Relaxed structures: BaCaZnSe3

In BaCaZnSe3, one Ca atom in 6 was replaced by Na or La. All runs used one cell of 36 atoms, in which the atoms and the lattice relaxed.

BaCaZnSe3 (Cmcm), relaxed in r2SCAN+D3(BJ)-ATM:
{"group": "Cmcm", "cell": {"a": 4.223, "b": 14.061, "c": 10.94}, "sites": [["Ba", "4c", 0, 0.2529, 0.25], ["Ca", "4a", 0, 0, 0], ["Se", "4c", 0, 0.0672, 0.75], ["Se", "8f", 0, 0.3634, 0.5694], ["Zn", "4c", 0, 0.4637, 0.75]]}

BaCaZnSe3 (Cmcm), relaxed in HSE06:
{"group": "Cmcm", "cell": {"a": 4.246, "b": 14.179, "c": 11.102}, "sites": [["Ba", "4c", 0, 0.2498, 0.25], ["Ca", "4a", 0, 0, 0], ["Se", "4c", 0, 0.0697, 0.75], ["Se", "8f", 0, 0.3653, 0.5723], ["Zn", "4c", 0, 0.4666, 0.75]]}

Na substituting for Ca in BaCaZnSe3 (Cmcm), 1 in 6, relaxed in r2SCAN:
{"group": "C2/m", "cell": {"a": 14.254, "b": 12.694, "c": 11.047, "beta": 93.41}, "sites": [["Ba", "4i", 0.2495, 0, 0.7727], ["Ba", "8j", 0.2482, 0.166, 0.2296], ["Ca", "2c", 0, 0, 0.5], ["Ca", "4g", 0, 0.3313, 0], ["Ca", "4h", 0, 0.3327, 0.5], ["Na", "2a", 0, 0, 0], ["Se", "4i", 0.0696, 0, 0.2551], ["Se", "4i", 0.1328, 0.5, 0.9391], ["Se", "4i", 0.1329, 0.5, 0.5843], ["Se", "8j", 0.07, 0.3331, 0.2542], ["Se", "8j", 0.1335, 0.1668, 0.585], ["Se", "8j", 0.1359, 0.1695, 0.9378], ["Zn", "4i", 0.0314, 0.5, 0.7523], ["Zn", "8j", 0.0323, 0.1638, 0.755]]}

Na substituting for Ca in BaCaZnSe3 (Cmcm), 1 in 6, relaxed in PBEsol:
{"group": "C2/m", "cell": {"a": 13.976, "b": 12.54, "c": 10.889, "beta": 93.3}, "sites": [["Ba", "4i", 0.25, 0, 0.772], ["Ba", "8j", 0.2474, 0.1659, 0.2305], ["Ca", "2c", 0, 0, 0.5], ["Ca", "4g", 0, 0.3315, 0], ["Ca", "4h", 0, 0.3327, 0.5], ["Na", "2a", 0, 0, 0], ["Se", "4i", 0.0693, 0, 0.2546], ["Se", "4i", 0.136, 0.5, 0.9409], ["Se", "4i", 0.1363, 0.5, 0.5813], ["Se", "8j", 0.07, 0.3333, 0.2544], ["Se", "8j", 0.137, 0.1669, 0.5816], ["Se", "8j", 0.1391, 0.17, 0.9395], ["Zn", "4i", 0.0331, 0.5, 0.752], ["Zn", "8j", 0.0341, 0.1646, 0.7542]]}

Na substituting for Ca in BaCaZnSe3 (Cmcm), 1 in 6, relaxed in r2SCAN+D3(BJ)-ATM:
{"group": "C2/m", "cell": {"a": 14.145, "b": 12.643, "c": 10.907, "beta": 92.45}, "sites": [["Ba", "4i", 0.2491, 0.5, 0.232], ["Ba", "8j", 0.2469, 0.1659, 0.2353], ["Ca", "2c", 0, 0, 0.5], ["Ca", "4g", 0, 0.3313, 0], ["Ca", "4h", 0, 0.3326, 0.5], ["Na", "2a", 0, 0, 0], ["Se", "4i", 0.0684, 0, 0.253], ["Se", "4i", 0.1344, 0.5, 0.938], ["Se", "4i", 0.1348, 0.5, 0.5785], ["Se", "8j", 0.069, 0.3331, 0.2533], ["Se", "8j", 0.1354, 0.1667, 0.5794], ["Se", "8j", 0.1375, 0.1695, 0.937], ["Zn", "4i", 0.0332, 0.5, 0.7514], ["Zn", "8j", 0.0341, 0.1638, 0.7544]]}

Na substituting for Ca in BaCaZnSe3 (Cmcm), 1 in 6, relaxed in HSE06:
{"group": "C2/m", "cell": {"a": 14.288, "b": 12.693, "c": 11.184, "beta": 94.81}, "sites": [["Ba", "4i", 0.2469, 0, 0.7795], ["Ba", "8j", 0.2495, 0.334, 0.7778], ["Ca", "2c", 0, 0, 0.5], ["Ca", "4g", 0, 0.3314, 0], ["Ca", "4h", 0, 0.3326, 0.5], ["Na", "2a", 0, 0, 0], ["Se", "4i", 0.0729, 0, 0.2581], ["Se", "4i", 0.1308, 0.5, 0.5917], ["Se", "4i", 0.1317, 0.5, 0.9416], ["Se", "8j", 0.0731, 0.3331, 0.2554], ["Se", "8j", 0.1314, 0.1669, 0.5924], ["Se", "8j", 0.1349, 0.1697, 0.9402], ["Zn", "4i", 0.028, 0.5, 0.7537], ["Zn", "8j", 0.0289, 0.164, 0.7563]]}

La substituting for Ca in BaCaZnSe3 (Cmcm), 1 in 6, relaxed in r2SCAN:
{"group": "C2/m", "cell": {"a": 14.132, "b": 12.847, "c": 11.188, "beta": 93.69}, "sites": [["Ba", "4i", 0.2476, 0.5, 0.7229], ["Ba", "8j", 0.2492, 0.1664, 0.7242], ["Ca", "2c", 0, 0, 0.5], ["Ca", "4g", 0, 0.3369, 0], ["Ca", "4h", 0, 0.3341, 0.5], ["La", "2a", 0, 0, 0], ["Se", "4i", 0.0692, 0, 0.7515], ["Se", "4i", 0.1338, 0.5, 0.4401], ["Se", "4i", 0.1343, 0.5, 0.0888], ["Se", "8j", 0.0693, 0.334, 0.7544], ["Se", "8j", 0.1334, 0.1666, 0.4398], ["Se", "8j", 0.1338, 0.1682, 0.0901], ["Zn", "4i", 0.0309, 0.5, 0.2539], ["Zn", "8j", 0.0294, 0.1699, 0.2564]]}

La substituting for Ca in BaCaZnSe3 (Cmcm), 1 in 6, relaxed in PBEsol:
{"group": "C2/m", "cell": {"a": 13.91, "b": 12.667, "c": 11.041, "beta": 93.94}, "sites": [["Ba", "4i", 0.2484, 0.5, 0.722], ["Ba", "8j", 0.2499, 0.3337, 0.2772], ["Ca", "2c", 0, 0, 0.5], ["Ca", "4g", 0, 0.3368, 0], ["Ca", "4h", 0, 0.3339, 0.5], ["La", "2a", 0, 0, 0], ["Se", "4i", 0.0711, 0, 0.7521], ["Se", "4i", 0.1354, 0.5, 0.4422], ["Se", "4i", 0.136, 0.5, 0.0887], ["Se", "8j", 0.0712, 0.3338, 0.7552], ["Se", "8j", 0.1352, 0.1665, 0.4416], ["Se", "8j", 0.1356, 0.1682, 0.0899], ["Zn", "4i", 0.0304, 0.5, 0.2542], ["Zn", "8j", 0.029, 0.1694, 0.2563]]}

La substituting for Ca in BaCaZnSe3 (Cmcm), 1 in 6, relaxed in r2SCAN+D3(BJ)-ATM:
{"group": "C2/m", "cell": {"a": 14.009, "b": 12.794, "c": 11.076, "beta": 92.99}, "sites": [["Ba", "4i", 0.2465, 0.5, 0.7269], ["Ba", "8j", 0.2481, 0.1664, 0.7278], ["Ca", "2c", 0, 0, 0.5], ["Ca", "4g", 0, 0.3368, 0], ["Ca", "4h", 0, 0.3341, 0.5], ["La", "2a", 0, 0, 0], ["Se", "4i", 0.0684, 0, 0.7503], ["Se", "4i", 0.1352, 0.5, 0.4395], ["Se", "4i", 0.1365, 0.5, 0.0843], ["Se", "8j", 0.0683, 0.334, 0.7538], ["Se", "8j", 0.1349, 0.1666, 0.4392], ["Se", "8j", 0.136, 0.1683, 0.0858], ["Zn", "4i", 0.0327, 0.5, 0.2529], ["Zn", "8j", 0.0311, 0.17, 0.2556]]}

La substituting for Ca in BaCaZnSe3 (Cmcm), 1 in 6, relaxed in HSE06:
{"group": "C2/m", "cell": {"a": 14.201, "b": 12.85, "c": 11.255, "beta": 94.52}, "sites": [["Ba", "4i", 0.2497, 0.5, 0.7186], ["Ba", "8j", 0.2486, 0.3336, 0.2797], ["Ca", "2c", 0, 0, 0.5], ["Ca", "4g", 0, 0.3367, 0], ["Ca", "4h", 0, 0.3341, 0.5], ["La", "2a", 0, 0, 0], ["Se", "4i", 0.072, 0, 0.7534], ["Se", "4i", 0.1324, 0.5, 0.0935], ["Se", "4i", 0.133, 0.5, 0.4414], ["Se", "8j", 0.0722, 0.3339, 0.755], ["Se", "8j", 0.1319, 0.1678, 0.0945], ["Se", "8j", 0.1325, 0.1666, 0.4412], ["Zn", "4i", 0.0278, 0.5, 0.2548], ["Zn", "8j", 0.0264, 0.1697, 0.2572]]}
